Relaxed structures from a DFT study of interstitial As in Ga2O3 (R-3c)

They can include metastable forms and reference structures, such as a clean host or a free molecule. Learned potentials proposed many of the starting structures, and made any amorphous part.

A periodic cell (AsGa32O48, charge -3), relaxed in r2SCAN:
81
Lattice="-4.9855 -8.6352 0 -9.971 0 0 -4.9855 -2.8784 -8.9624" pbc="T T T"
Ga -14.96 -8.643 -8.6
Ga -9.969 -8.617 -8.628
Ga -12.459 -4.327 -8.636
Ga -7.361 -4.226 -8.437
O -11.767 -10.993 -8.19
O -6.495 -6.013 -7.996
O -11.702 -8.601 -7.865
O -14.101 -10.053 -7.754
O -8.986 -10.07 -7.804
O -16.708 -8.824 -7.831
O -9.208 -7.058 -7.847
O -14.184 -7.05 -7.786
O -11.443 -5.724 -7.83
O -14.195 -4.429 -7.839
O -9.181 -4.409 -7.779
O -11.733 -2.769 -7.804
Ga -5.089 -2.828 -7.07
Ga -7.506 -7.277 -6.992
Ga -12.449 -7.145 -6.975
Ga -10.014 -2.858 -6.972
O -6.506 -4.029 -6.695
Ga -12.498 -10.002 -6.628
Ga -15.003 -5.795 -6.555
Ga -17.479 -10.122 -6.372
Ga -10.024 -5.772 -6.421
O -10.793 -10.224 -5.651
O -8.293 -8.574 -5.584
O -13.22 -8.513 -5.607
O -16.041 -7.41 -5.629
O -10.918 -7.245 -5.604
O -8.326 -5.995 -5.621
O -13.047 -5.893 -5.587
O -10.71 -4.193 -5.562
O -13.448 -2.911 -5.588
O -8.528 -2.758 -5.583
O -15.757 -10.228 -5.546
Ga -7.622 -4.3 -5.106
Ga -14.935 -8.669 -4.76
Ga -10.006 -8.685 -4.784
Ga -12.433 -4.292 -4.666
As -5.573 -4.989 -4.526
Ga -12.415 -7.175 -4.201
Ga -7.497 -7.226 -4.136
Ga -9.926 -2.857 -4.148
Ga -4.981 -2.833 -4.071
O -11.477 -8.641 -3.36
O -9.283 -7.347 -3.39
O -11.626 -5.651 -3.354
O -8.946 -4.332 -3.388
O -6.458 -8.676 -3.324
O -14.097 -7.412 -3.325
O -11.565 -2.923 -3.281
O -9.183 -1.308 -3.315
O -4.215 -1.291 -3.349
O -6.715 -2.88 -3.159
O -3.676 -4.127 -3.125
O -7.058 -6.149 -2.657
Ga -9.937 -5.752 -2.523
Ga -4.882 -5.781 -2.467
Ga -7.468 -1.381 -2.466
Ga -2.476 -1.434 -2.455
Ga -14.907 -8.662 -1.952
Ga -9.98 -8.605 -1.954
Ga -7.449 -4.304 -2.016
Ga -12.393 -4.247 -1.787
O -8.243 -8.699 -1.225
O -13.179 -8.778 -1.081
O -10.743 -7.077 -1.107
O -5.474 -7.07 -1.063
O -10.677 -4.449 -1.135
O -5.696 -4.414 -1.11
O -8.226 -2.766 -1.054
O -13.364 -5.726 -1.046
O -8.581 -5.646 -0.959
O -3.19 -2.641 -1.014
O -10.915 -1.391 -1.03
O -5.918 -1.381 -1.034
Ga -7.375 -7.085 -0.758
Ga -12.444 -7.199 -0.254
Ga -9.958 -2.884 -0.31
Ga -4.934 -2.838 -0.279

A periodic cell (AsGa32O48, charge -1), relaxed in r2SCAN:
81
Lattice="-4.9855 -8.6352 0 -9.971 0 0 -4.9855 -2.8784 -8.9624" pbc="T T T"
Ga -14.933 -8.592 -8.67
Ga -10.023 -8.523 -8.716
Ga -7.518 -4.315 -8.721
Ga -12.473 -4.238 -8.407
O -9.043 -9.948 -8.134
O -14.349 -4.456 -8.022
O -11.56 -2.591 -7.995
O -16.676 -8.589 -7.884
O -9.226 -6.999 -7.859
O -6.528 -5.71 -7.876
O -6.8 -2.724 -7.885
O -13.964 -10.031 -7.83
O -11.72 -8.73 -7.842
O -14.208 -7.037 -7.807
O -11.485 -5.77 -7.816
O -9.221 -4.42 -7.843
Ga -5.048 -2.762 -7.389
Ga -12.487 -7.204 -6.951
Ga -7.503 -7.053 -7.015
Ga -9.921 -2.862 -6.998
Ga -17.148 -9.728 -6.489
Ga -12.454 -10.062 -6.386
Ga -9.961 -5.764 -6.424
Ga -14.952 -5.714 -6.406
O -12.688 -4.045 -6.354
As -13.544 -2.626 -5.736
O -15.55 -10.167 -5.61
O -13.213 -8.559 -5.554
O -8.253 -8.352 -5.619
O -15.932 -7.19 -5.595
O -10.952 -7.178 -5.576
O -8.232 -5.858 -5.604
O -8.406 -2.868 -5.589
O -10.83 -10.082 -5.486
O -13.302 -6.126 -5.451
O -5.808 -4.275 -5.522
O -10.485 -4.233 -5.456
Ga -7.504 -4.329 -4.755
Ga -14.93 -8.598 -4.735
Ga -9.972 -8.605 -4.734
Ga -12.26 -4.619 -4.686
Ga -7.476 -7.182 -4.19
Ga -9.919 -2.878 -4.153
Ga -12.486 -7.324 -4.128
Ga -5.075 -2.956 -4.068
O -6.521 -8.667 -3.41
O -11.701 -3.052 -3.373
O -11.5 -8.644 -3.251
O -14.222 -7.388 -3.297
O -9.204 -7.317 -3.348
O -11.679 -5.743 -3.304
O -6.739 -5.643 -3.318
O -3.986 -4.384 -3.327
O -8.965 -4.329 -3.312
O -6.758 -3.011 -3.288
O -9.214 -1.327 -3.308
O -4.276 -1.275 -3.289
Ga -2.518 -1.45 -2.581
Ga -9.947 -5.774 -2.51
Ga -4.992 -5.79 -2.535
Ga -7.5 -1.452 -2.4
Ga -14.985 -8.648 -1.933
Ga -9.994 -8.638 -1.897
Ga -12.482 -4.285 -1.933
Ga -7.491 -4.313 -1.922
O -5.817 -7.068 -1.181
O -13.429 -5.72 -1.184
O -11.016 -1.445 -1.176
O -13.256 -8.784 -1.085
O -8.256 -8.744 -1.111
O -10.714 -7.017 -1.125
O -8.472 -5.736 -1.093
O -10.73 -4.424 -1.135
O -5.748 -4.426 -1.113
O -8.229 -2.778 -1.091
O -3.294 -2.729 -1.135
O -5.99 -1.423 -1.064
Ga -12.491 -7.176 -0.375
Ga -7.511 -7.175 -0.293
Ga -9.978 -2.866 -0.338
Ga -5.028 -2.837 -0.278

A periodic cell (AsGa32O48, charge +1), relaxed in r2SCAN:
81
Lattice="-4.9855 -8.6352 0 -9.971 0 0 -4.9855 -2.8784 -8.9624" pbc="T T T"
Ga -7.479 -4.319 -8.747
Ga -14.985 -8.651 -8.629
Ga -9.946 -8.655 -8.628
Ga -12.463 -4.289 -8.627
O -11.726 -8.728 -7.87
O -14.162 -7.068 -7.871
O -11.506 -5.793 -7.871
O -13.986 -10.076 -7.842
O -8.963 -10.076 -7.843
O -16.705 -8.787 -7.843
O -9.213 -7.076 -7.841
O -6.519 -5.724 -7.814
O -14.195 -4.439 -7.84
O -9.172 -4.447 -7.812
O -6.743 -2.785 -7.813
O -11.722 -2.727 -7.843
Ga -7.479 -7.23 -7.059
Ga -10 -2.867 -7.059
Ga -4.961 -2.863 -7.06
Ga -12.467 -7.199 -6.939
Ga -17.45 -10.078 -6.421
Ga -12.459 -10.022 -6.447
Ga -14.912 -5.788 -6.447
Ga -10.023 -5.784 -6.447
O -10.704 -10.162 -5.684
O -15.911 -7.236 -5.679
O -8.264 -5.984 -5.702
O -10.777 -4.196 -5.682
O -5.646 -4.168 -5.7
O -8.526 -2.808 -5.7
O -15.724 -10.197 -5.601
O -13.214 -8.502 -5.592
O -8.239 -8.525 -5.602
O -10.965 -7.196 -5.591
O -13.216 -5.902 -5.593
Ga -7.48 -4.32 -5.624
O -13.429 -2.878 -5.601
Ga -14.945 -8.635 -4.769
Ga -9.981 -8.627 -4.769
Ga -12.467 -4.334 -4.768
Ga -7.475 -7.297 -4.238
Ga -12.465 -7.198 -4.157
Ga -10.058 -2.833 -4.234
Ga -4.901 -2.826 -4.237
O -6.467 -8.689 -3.379
O -9.197 -7.296 -3.36
O -9.377 -4.324 -3.365
As -7.478 -4.319 -3.357
O -4.042 -4.32 -3.361
O -11.765 -3.008 -3.376
O -6.529 -2.667 -3.365
O -9.197 -1.341 -3.359
O -4.198 -1.257 -3.379
O -11.454 -8.584 -3.343
O -14.17 -7.378 -3.343
O -6.535 -5.969 -3.35
O -11.769 -5.628 -3.342
Ga -2.492 -1.44 -2.566
Ga -10.059 -5.805 -2.482
Ga -4.902 -5.814 -2.482
Ga -7.474 -1.341 -2.482
Ga -14.966 -8.649 -1.952
Ga -9.957 -8.643 -1.953
Ga -12.469 -4.305 -1.952
O -13.223 -8.753 -1.121
O -8.224 -8.776 -1.131
O -10.739 -7.082 -1.12
O -13.428 -5.764 -1.12
Ga -7.477 -4.318 -1.097
O -3.248 -2.741 -1.13
O -10.963 -1.446 -1.128
O -5.721 -7.117 -1.037
O -8.524 -5.832 -1.02
O -5.644 -4.472 -1.02
O -10.773 -4.446 -1.043
O -8.266 -2.656 -1.021
O -5.938 -1.403 -1.039
Ga -7.474 -7.254 -0.27
Ga -12.463 -7.199 -0.304
Ga -10.02 -2.856 -0.269
Ga -4.94 -2.851 -0.269

A periodic cell (AsGa32O48, charge +3), relaxed in r2SCAN:
81
Lattice="-4.9855 -8.6352 0 -9.971 0 0 -4.9855 -2.8784 -8.9624" pbc="T T T"
Ga -7.478 -4.318 -8.939
Ga -14.998 -8.655 -8.634
Ga -9.934 -8.662 -8.634
Ga -12.46 -4.274 -8.634
O -13.961 -10.066 -7.859
O -11.746 -8.681 -7.897
O -14.107 -7.076 -7.897
O -9.231 -7.058 -7.857
O -11.538 -5.838 -7.9
O -14.198 -4.466 -7.856
O -8.973 -10.079 -7.827
O -16.704 -8.778 -7.827
O -6.587 -5.664 -7.773
O -9.084 -4.417 -7.77
O -6.76 -2.877 -7.766
O -11.715 -2.734 -7.826
Ga -7.499 -7.246 -7.037
Ga -4.931 -2.874 -7.035
Ga -10.003 -2.837 -7.036
Ga -12.462 -7.2 -6.807
Ga -17.451 -10.077 -6.408
Ga -12.488 -10 -6.428
Ga -14.874 -5.777 -6.428
Ga -10.025 -5.821 -6.426
Ga -7.477 -4.318 -6.334
O -8.272 -5.966 -5.7
O -5.656 -4.19 -5.698
O -8.507 -2.808 -5.699
O -15.719 -10.192 -5.596
O -10.75 -10.204 -5.634
O -13.227 -8.492 -5.554
O -8.246 -8.522 -5.595
O -15.92 -7.179 -5.634
O -10.964 -7.215 -5.552
O -13.198 -5.895 -5.553
O -10.72 -4.217 -5.635
O -13.428 -2.884 -5.594
Ga -9.984 -8.655 -4.76
Ga -14.966 -8.618 -4.763
Ga -12.443 -4.324 -4.761
Ga -7.497 -7.245 -4.23
Ga -4.933 -2.872 -4.229
Ga -10.004 -2.839 -4.229
Ga -12.464 -7.198 -4.054
As -7.479 -4.319 -3.914
O -6.481 -8.631 -3.389
O -9.215 -7.294 -3.361
O -4.031 -4.336 -3.361
O -11.711 -3.028 -3.388
O -9.19 -1.324 -3.361
O -4.244 -1.297 -3.387
O -11.483 -8.661 -3.322
O -14.222 -7.315 -3.321
O -11.689 -5.615 -3.32
O -6.765 -5.772 -3.178
O -9.095 -4.21 -3.177
O -6.575 -2.973 -3.179
Ga -2.493 -1.442 -2.68
Ga -9.97 -5.77 -2.464
Ga -4.98 -5.752 -2.464
Ga -7.491 -1.44 -2.464
Ga -14.948 -8.619 -1.95
Ga -9.993 -8.637 -1.95
Ga -12.455 -4.339 -1.949
O -8.231 -8.764 -1.185
O -3.255 -2.751 -1.184
O -10.95 -1.447 -1.184
O -13.218 -8.771 -1.107
O -10.728 -7.067 -1.107
O -13.448 -5.761 -1.106
O -8.49 -5.779 -1.056
O -5.707 -4.466 -1.057
O -8.241 -2.714 -1.056
O -5.75 -7.112 -1.03
O -10.76 -4.426 -1.032
O -5.929 -1.426 -1.031
Ga -7.477 -4.317 -0.592
Ga -12.465 -7.199 -0.3
Ga -7.509 -7.249 -0.306
Ga -4.926 -2.877 -0.304
Ga -10.004 -2.832 -0.303

A periodic cell (AsGa32O48, charge +5), relaxed in r2SCAN:
81
Lattice="-4.9855 -8.6352 0 -9.971 0 0 -4.9855 -2.8784 -8.9624" pbc="T T T"
Ga -9.963 -8.667 -8.691
Ga -12.494 -4.309 -8.69
Ga -7.456 -4.297 -8.691
Ga -14.956 -8.638 -8.393
O -9.12 -7.081 -7.978
O -11.544 -5.832 -7.98
O -9.249 -4.361 -7.976
O -13.915 -10.051 -7.787
O -8.974 -10.072 -7.838
O -16.7 -8.831 -7.786
O -11.649 -8.724 -7.773
O -14.254 -7.028 -7.787
O -6.559 -5.728 -7.775
O -14.203 -4.463 -7.839
O -11.702 -2.818 -7.771
O -6.734 -2.738 -7.838
Ga -7.445 -7.25 -7.067
Ga -12.527 -7.198 -7.069
Ga -4.985 -2.88 -7.052
Ga -9.939 -2.827 -7.066
Ga -9.974 -5.761 -6.971
Ga -17.462 -10.086 -6.407
Ga -12.448 -10.084 -6.41
Ga -14.957 -5.741 -6.41
O -15.705 -10.251 -5.603
O -10.741 -10.246 -5.593
O -13.183 -8.481 -5.604
O -8.227 -8.449 -5.569
O -15.977 -7.179 -5.604
O -13.171 -5.924 -5.571
O -5.7 -4.184 -5.592
O -8.511 -2.902 -5.569
O -13.471 -2.848 -5.591
O -10.688 -7.061 -5.545
O -8.478 -5.732 -5.544
O -10.738 -4.485 -5.546
Ga -9.95 -8.757 -4.803
Ga -14.954 -8.636 -4.789
Ga -12.577 -4.28 -4.801
Ga -7.385 -4.239 -4.801
As -9.967 -5.756 -4.48
Ga -12.553 -7.275 -4.161
Ga -7.361 -7.236 -4.161
Ga -4.985 -2.879 -4.172
Ga -9.99 -2.758 -4.157
O -6.469 -8.667 -3.37
O -11.427 -8.613 -3.393
O -14.239 -7.331 -3.37
O -9.199 -7.029 -3.415
O -11.457 -5.783 -3.416
O -6.768 -5.592 -3.389
O -9.247 -4.452 -3.417
O -3.962 -4.337 -3.358
O -11.713 -3.066 -3.393
O -6.755 -3.033 -3.358
O -9.198 -1.268 -3.369
O -4.234 -1.264 -3.357
Ga -4.983 -5.775 -2.552
Ga -7.491 -1.433 -2.551
Ga -2.477 -1.43 -2.554
Ga -9.972 -5.761 -1.99
Ga -10.001 -8.693 -1.894
Ga -14.955 -8.636 -1.909
Ga -12.497 -4.265 -1.895
Ga -7.418 -4.321 -1.895
O -8.239 -8.7 -1.188
O -13.382 -5.788 -1.187
O -5.689 -4.489 -1.175
O -8.293 -2.793 -1.191
O -3.241 -2.685 -1.176
O -6.026 -1.467 -1.173
O -13.207 -8.779 -1.123
O -5.738 -7.054 -1.123
O -10.966 -1.445 -1.125
O -10.693 -7.159 -0.983
O -8.401 -5.686 -0.981
O -10.822 -4.437 -0.985
Ga -4.985 -2.88 -0.569
Ga -12.487 -7.219 -0.269
Ga -7.448 -7.207 -0.27
Ga -9.979 -2.85 -0.272

A periodic cell (AsGa32O48, charge -2, atomic moments summing to 0.8 μB), relaxed in r2SCAN:
81
Lattice="-4.9855 -8.6352 0 -9.971 0 0 -4.9855 -2.8784 -8.9624" pbc="T T T"
Ga -14.956 -8.659 -8.65
Ga -9.944 -8.627 -8.64
Ga -12.452 -4.331 -8.64
Ga -7.338 -4.27 -8.396
O -11.726 -11.071 -8.102
O -6.46 -5.99 -7.969
O -11.69 -8.662 -7.875
O -14.038 -10.057 -7.804
O -8.978 -10.08 -7.801
O -16.691 -8.817 -7.835
O -14.129 -7.105 -7.845
O -9.2 -7.063 -7.84
O -11.432 -5.736 -7.839
O -14.185 -4.457 -7.841
O -9.161 -4.416 -7.772
O -11.716 -2.767 -7.82
Ga -7.496 -7.272 -6.994
Ga -12.399 -7.182 -6.996
Ga -5.033 -2.857 -7.034
Ga -9.997 -2.849 -6.994
Ga -14.893 -5.928 -6.575
O -6.492 -3.991 -6.572
Ga -12.469 -10.034 -6.549
Ga -17.471 -10.107 -6.383
Ga -10.015 -5.766 -6.426
O -15.756 -10.219 -5.559
O -10.759 -10.194 -5.618
O -8.269 -8.559 -5.575
O -13.213 -8.519 -5.597
O -16.004 -7.396 -5.641
O -10.917 -7.237 -5.607
O -8.325 -5.995 -5.606
O -13.057 -5.922 -5.618
O -10.725 -4.19 -5.572
O -13.432 -2.902 -5.592
O -8.562 -2.74 -5.574
Ga -7.746 -4.293 -4.994
Ga -14.937 -8.671 -4.754
Ga -9.982 -8.645 -4.766
As -5.605 -4.843 -4.738
Ga -12.458 -4.309 -4.693
Ga -12.434 -7.183 -4.199
Ga -7.475 -7.222 -4.141
Ga -10 -2.832 -4.15
Ga -5.01 -2.769 -4.062
O -9.245 -7.329 -3.369
O -11.649 -5.646 -3.363
O -8.983 -4.303 -3.391
O -6.475 -8.668 -3.319
O -11.476 -8.62 -3.346
O -14.152 -7.345 -3.348
O -11.653 -2.95 -3.29
O -9.216 -1.29 -3.312
O -4.209 -1.275 -3.322
O -6.74 -2.874 -3.176
O -3.782 -4.24 -3.135
O -6.895 -5.988 -2.836
Ga -9.95 -5.752 -2.542
Ga -4.941 -5.767 -2.478
Ga -7.486 -1.368 -2.469
Ga -2.48 -1.422 -2.415
Ga -7.438 -4.289 -1.995
Ga -14.94 -8.633 -1.938
Ga -9.967 -8.602 -1.93
Ga -12.421 -4.287 -1.82
O -8.238 -8.7 -1.179
O -13.201 -8.769 -1.093
O -10.739 -7.066 -1.111
O -5.57 -7.065 -1.056
O -10.682 -4.457 -1.144
O -5.697 -4.41 -1.104
O -8.231 -2.759 -1.067
O -13.387 -5.758 -1.044
O -8.532 -5.684 -1.048
O -3.188 -2.679 -1.023
O -10.926 -1.396 -1.035
O -5.924 -1.385 -1.038
Ga -7.422 -7.114 -0.529
Ga -12.445 -7.209 -0.253
Ga -9.961 -2.882 -0.331
Ga -4.927 -2.841 -0.28

A periodic cell (AsGa32O48, atomic moments summing to 0.7 μB), relaxed in r2SCAN:
81
Lattice="-4.9855 -8.6352 0 -9.971 0 0 -4.9855 -2.8784 -8.9624" pbc="T T T"
Ga -14.917 -8.613 -8.707
Ga -9.958 -8.627 -8.658
Ga -12.494 -4.267 -8.572
Ga -7.494 -4.289 -8.646
O -14.321 -4.496 -8.012
O -8.966 -10.08 -7.871
O -13.946 -10.049 -7.871
O -11.689 -8.752 -7.858
O -16.683 -8.595 -7.944
O -14.195 -7.07 -7.859
O -9.251 -7.024 -7.863
O -6.519 -5.727 -7.865
O -11.616 -2.634 -7.946
O -11.519 -5.726 -7.797
O -9.23 -4.43 -7.839
O -6.724 -2.734 -7.836
Ga -4.996 -2.909 -7.062
Ga -12.472 -7.227 -7.014
Ga -7.519 -7.066 -7.02
Ga -9.93 -2.855 -7.027
Ga -17.244 -9.781 -6.667
Ga -14.957 -5.758 -6.469
Ga -12.448 -10.09 -6.428
Ga -9.979 -5.752 -6.426
O -13.211 -3.674 -6.223
O -15.548 -10.147 -5.695
O -8.277 -8.304 -5.658
O -10.722 -10.181 -5.629
O -13.194 -8.564 -5.592
O -15.935 -7.182 -5.613
O -10.962 -7.185 -5.595
O -13.277 -6.096 -5.572
O -8.239 -5.816 -5.627
O -5.738 -4.193 -5.604
O -8.435 -2.888 -5.605
O -10.683 -4.204 -5.547
As -13.137 -2.317 -5.029
Ga -14.937 -8.611 -4.781
Ga -9.984 -8.607 -4.763
Ga -12.386 -4.653 -4.781
Ga -7.485 -4.317 -4.786
Ga -12.486 -7.32 -4.17
Ga -7.488 -7.18 -4.21
Ga -9.947 -2.874 -4.19
Ga -5.103 -2.982 -4.016
O -6.527 -8.649 -3.391
O -9.215 -7.292 -3.373
O -6.723 -5.627 -3.369
O -8.978 -4.321 -3.365
O -11.497 -8.668 -3.333
O -14.217 -7.372 -3.339
O -11.719 -5.716 -3.344
O -3.993 -4.438 -3.325
O -6.782 -3.014 -3.325
O -9.217 -1.316 -3.346
O -11.605 -3.017 -3.213
O -4.285 -1.206 -3.192
Ga -9.957 -5.748 -2.562
Ga -5.012 -5.81 -2.513
Ga -7.502 -1.443 -2.467
Ga -2.493 -1.41 -2.44
Ga -14.976 -8.654 -1.961
Ga -9.974 -8.616 -1.891
Ga -12.484 -4.315 -1.929
Ga -7.491 -4.33 -1.934
O -13.244 -8.774 -1.118
O -8.232 -8.739 -1.062
O -5.743 -7.077 -1.125
O -10.724 -7.037 -1.148
O -13.453 -5.763 -1.109
O -8.453 -5.763 -1.131
O -10.723 -4.458 -1.148
O -5.752 -4.444 -1.12
O -8.236 -2.767 -1.134
O -3.277 -2.75 -1.108
O -10.987 -1.414 -1.121
O -6 -1.424 -1.075
Ga -12.466 -7.208 -0.391
Ga -9.983 -2.882 -0.365
Ga -7.464 -7.174 -0.283
Ga -5.023 -2.863 -0.285

A periodic cell (AsGa32O48, charge +2, atomic moments summing to 0.8 μB), relaxed in r2SCAN:
81
Lattice="-4.9855 -8.6352 0 -9.971 0 0 -4.9855 -2.8784 -8.9624" pbc="T T T"
Ga -14.981 -8.685 -8.651
Ga -12.492 -4.276 -8.65
Ga -7.477 -4.319 -8.725
Ga -9.919 -8.634 -8.65
O -8.97 -10.067 -7.86
O -16.695 -8.788 -7.859
O -11.744 -8.624 -7.946
O -14.065 -7.107 -7.946
O -11.586 -5.859 -7.946
O -11.728 -2.736 -7.859
O -13.973 -10.095 -7.836
O -9.203 -7.055 -7.835
O -6.487 -5.745 -7.848
O -9.206 -4.463 -7.848
O -14.217 -4.443 -7.835
O -6.742 -2.746 -7.846
Ga -7.459 -7.229 -7.068
Ga -10.009 -2.883 -7.067
Ga -4.97 -2.849 -7.068
Ga -12.465 -7.199 -6.791
Ga -12.483 -10.052 -6.46
Ga -14.928 -5.757 -6.461
Ga -9.982 -5.786 -6.46
Ga -17.45 -10.077 -6.43
O -10.722 -10.149 -5.711
O -15.89 -7.233 -5.709
O -8.231 -5.956 -5.682
O -10.782 -4.217 -5.711
O -5.684 -4.156 -5.68
O -8.519 -2.849 -5.679
O -15.717 -10.205 -5.617
O -13.202 -8.525 -5.574
O -8.237 -8.515 -5.618
O -10.948 -7.173 -5.573
O -13.243 -5.899 -5.574
O -13.439 -2.88 -5.617
Ga -7.478 -4.319 -5.408
Ga -14.954 -8.635 -4.78
Ga -9.977 -8.636 -4.781
Ga -12.462 -4.326 -4.781
Ga -7.486 -7.279 -4.25
Ga -10.037 -2.832 -4.247
Ga -4.909 -2.844 -4.248
Ga -12.465 -7.197 -4.091
O -6.529 -5.851 -3.463
O -9.284 -4.377 -3.464
O -6.622 -2.728 -3.462
O -6.481 -8.659 -3.393
O -9.193 -7.307 -3.364
O -4.03 -4.31 -3.365
O -11.735 -3.009 -3.392
O -9.209 -1.336 -3.363
O -4.216 -1.282 -3.393
O -11.456 -8.608 -3.346
O -14.189 -7.363 -3.346
O -11.748 -5.62 -3.345
As -7.48 -4.319 -2.962
Ga -2.491 -1.44 -2.579
Ga -10.038 -5.811 -2.487
Ga -4.909 -5.789 -2.487
Ga -7.488 -1.358 -2.487
Ga -9.965 -8.654 -1.961
Ga -14.972 -8.632 -1.961
Ga -12.454 -4.307 -1.962
O -13.232 -8.751 -1.128
O -8.242 -8.8 -1.143
O -10.738 -7.092 -1.128
O -5.735 -7.079 -1.087
O -13.423 -5.757 -1.128
O -10.74 -4.456 -1.088
O -3.219 -2.744 -1.143
O -10.973 -1.418 -1.141
O -5.963 -1.429 -1.086
O -8.501 -5.844 -1.043
O -5.649 -4.446 -1.043
O -8.286 -2.675 -1.044
Ga -7.479 -4.321 -0.496
Ga -7.48 -7.28 -0.32
Ga -12.465 -7.199 -0.311
Ga -10.041 -2.842 -0.32
Ga -4.916 -2.841 -0.319

A periodic cell (AsGa32O48, charge +4, atomic moments summing to 0.9 μB), relaxed in r2SCAN:
81
Lattice="-4.9855 -8.6352 0 -9.971 0 0 -4.9855 -2.8784 -8.9624" pbc="T T T"
Ga -14.987 -8.671 -8.626
Ga -9.927 -8.645 -8.625
Ga -12.478 -4.278 -8.626
O -11.745 -8.674 -7.899
O -14.106 -7.08 -7.898
O -11.542 -5.835 -7.898
O -13.944 -10.09 -7.819
O -8.972 -10.067 -7.828
O -16.694 -8.784 -7.828
O -9.221 -7.031 -7.817
O -6.606 -5.666 -7.779
O -14.228 -4.469 -7.817
O -9.077 -4.398 -7.778
O -6.747 -2.888 -7.777
O -11.726 -2.738 -7.828
Ga -7.482 -7.258 -7.032
Ga -4.931 -2.852 -7.032
Ga -10.023 -2.849 -7.033
Ga -12.465 -7.199 -6.793
Ga -7.478 -4.319 -6.49
Ga -17.45 -10.076 -6.414
Ga -12.487 -10.008 -6.4
Ga -14.885 -5.775 -6.402
Ga -10.021 -5.815 -6.399
O -15.7 -10.201 -5.606
O -10.74 -10.209 -5.643
O -8.248 -8.501 -5.605
O -15.932 -7.185 -5.642
O -8.258 -5.858 -5.612
O -10.721 -4.203 -5.645
O -5.759 -4.229 -5.609
O -13.445 -2.895 -5.605
O -8.421 -2.877 -5.61
O -13.223 -8.497 -5.544
O -10.964 -7.207 -5.542
O -13.207 -5.896 -5.544
Ga -9.99 -8.651 -4.759
Ga -14.96 -8.615 -4.761
Ga -12.444 -4.33 -4.761
Ga -7.503 -7.26 -4.227
Ga -4.917 -2.868 -4.226
Ga -10.014 -2.828 -4.226
Ga -12.464 -7.198 -4.04
As -7.478 -4.319 -3.935
O -6.477 -8.631 -3.397
O -9.213 -7.296 -3.362
O -4.03 -4.333 -3.363
O -11.713 -3.03 -3.397
O -9.192 -1.326 -3.362
O -4.244 -1.295 -3.396
O -11.484 -8.668 -3.321
O -14.226 -7.31 -3.32
O -11.682 -5.614 -3.32
O -6.755 -5.742 -3.242
O -9.075 -4.235 -3.245
O -6.605 -2.98 -3.244
Ga -2.491 -1.441 -2.703
Ga -9.966 -5.781 -2.454
Ga -4.969 -5.742 -2.454
Ga -7.501 -1.437 -2.455
Ga -14.949 -8.612 -1.95
Ga -9.996 -8.642 -1.949
Ga -12.447 -4.341 -1.95
O -8.227 -8.754 -1.2
O -3.266 -2.755 -1.199
O -10.941 -1.455 -1.199
O -13.228 -8.775 -1.096
O -10.72 -7.075 -1.095
O -5.755 -7.095 -1.05
O -13.445 -5.75 -1.094
O -8.484 -5.783 -1.055
O -5.708 -4.459 -1.056
O -10.742 -4.429 -1.052
O -8.243 -2.721 -1.056
O -5.94 -1.439 -1.051
Ga -7.477 -4.321 -0.545
Ga -12.465 -7.2 -0.303
Ga -7.502 -7.247 -0.304
Ga -4.933 -2.874 -0.303
Ga -10.002 -2.839 -0.304
Ga -2.492 -1.442 -0.038

A periodic cell (AsGa32O48, charge +5), relaxed in r2SCAN:
81
Lattice="-4.9855 -8.6352 0 -9.971 0 0 -4.9855 -2.8784 -8.9624" pbc="T T T"
Ga -9.914 -2.898 -8.956
As -7.375 -4.369 -8.77
Ga -9.907 -8.685 -8.642
Ga -14.908 -8.589 -8.606
Ga -12.472 -4.381 -8.614
O -16.646 -8.822 -7.86
O -6.554 -5.697 -7.918
O -9.01 -4.332 -7.901
O -6.703 -2.923 -7.928
O -14.046 -10.186 -7.824
O -8.905 -10.143 -7.839
O -11.686 -8.865 -7.822
O -9.179 -7.071 -7.836
O -14.168 -7.046 -7.814
O -11.38 -5.76 -7.842
O -14.184 -4.509 -7.832
O -11.483 -2.886 -7.812
Ga -12.416 -7.226 -7.021
Ga -7.441 -7.222 -7.015
Ga -4.916 -2.948 -7.007
Ga -9.925 -2.875 -6.531
Ga -17.409 -10.092 -6.412
Ga -12.425 -10.071 -6.358
Ga -9.94 -5.841 -6.366
Ga -14.852 -5.781 -6.341
O -10.671 -10.299 -5.688
O -13.234 -8.533 -5.631
O -8.173 -8.511 -5.643
O -10.944 -7.264 -5.642
O -15.911 -7.203 -5.641
O -13.125 -5.918 -5.584
O -8.192 -5.888 -5.625
O -5.687 -4.231 -5.593
O -13.356 -2.936 -5.624
O -15.74 -10.217 -5.451
O -10.622 -4.28 -5.487
O -8.365 -2.851 -5.474
Ga -9.924 -8.703 -5.026
Ga -14.93 -8.62 -4.748
Ga -12.408 -4.357 -4.741
Ga -7.407 -4.364 -4.743
Ga -12.434 -7.216 -4.191
Ga -7.432 -7.194 -4.206
Ga -4.941 -2.96 -4.201
Ga -9.901 -2.918 -3.934
O -11.51 -8.755 -3.504
O -4.14 -1.351 -3.485
O -14.155 -7.354 -3.351
O -9.189 -7.326 -3.434
O -6.471 -8.617 -3.319
O -11.64 -5.694 -3.31
O -6.676 -5.657 -3.345
O -8.9 -4.355 -3.292
O -3.929 -4.326 -3.317
O -11.657 -3.073 -3.287
O -6.64 -3.026 -3.313
O -9.217 -1.314 -3.257
Ga -2.434 -1.465 -2.692
Ga -9.898 -5.787 -2.527
Ga -4.93 -5.778 -2.544
Ga -7.468 -1.491 -2.534
Ga -9.997 -8.691 -2.42
Ga -14.882 -8.627 -1.929
Ga -12.392 -4.372 -1.933
Ga -7.416 -4.367 -1.935
O -13.133 -8.822 -1.073
O -10.675 -7.281 -1.124
O -5.653 -7.106 -1.089
O -13.406 -5.753 -1.102
O -8.448 -5.803 -1.069
O -10.667 -4.5 -1.084
O -5.709 -4.527 -1.096
O -8.136 -2.769 -1.093
O -3.18 -2.687 -1.052
O -10.979 -1.478 -1.068
O -5.741 -1.4 -1.106
O -8.212 -8.779 -1.044
Ga -12.479 -7.184 -0.32
Ga -7.358 -7.152 -0.321
Ga -4.968 -3.011 -0.302
Ga -9.865 -2.934 -0.29
